Relaxed structures: MnTe

The crystal structure of MnTe at 3 GPa was changed from zinc blende to NiAs type, rocksalt or wurtzite. The composition was held, and the atoms and the lattice relaxed at 3 GPa within each structure's symmetry.

MnTe (F-43m), at 3 GPa, spin-polarized, relaxed in PBE (Quantum ESPRESSO):
{"group": "F-43m", "cell": {"a": 6.237}, "sites": [["Mn", "4a", 0, 0, 0], ["Te", "4d", 0.25, 0.25, 0.75]]}

MnTe (P63/mmc), at 3 GPa, spin-polarized, relaxed in PBE (Quantum ESPRESSO):
{"group": "P6_3/mmc", "cell": {"a": 4.168, "c": 5.767}, "sites": [["Mn", "2a", 0, 0, 0], ["Te", "2c", "1/3", "2/3", 0.25]]}

MnTe (Fm-3m), at 3 GPa, spin-polarized, relaxed in PBE (Quantum ESPRESSO):
{"group": "Fm-3m", "cell": {"a": 5.654}, "sites": [["Mn", "4a", 0, 0, 0], ["Te", "4b", 0, 0, 0.5]]}

MnTe (P63mc), at 3 GPa, spin-polarized, relaxed in PBE (Quantum ESPRESSO):
{"group": "P6_3mc", "cell": {"a": 4.418, "c": 7.209}, "sites": [["Mn", "2b", "1/3", "2/3", 0.9972], ["Te", "2b", "1/3", "2/3", 0.3728]]}
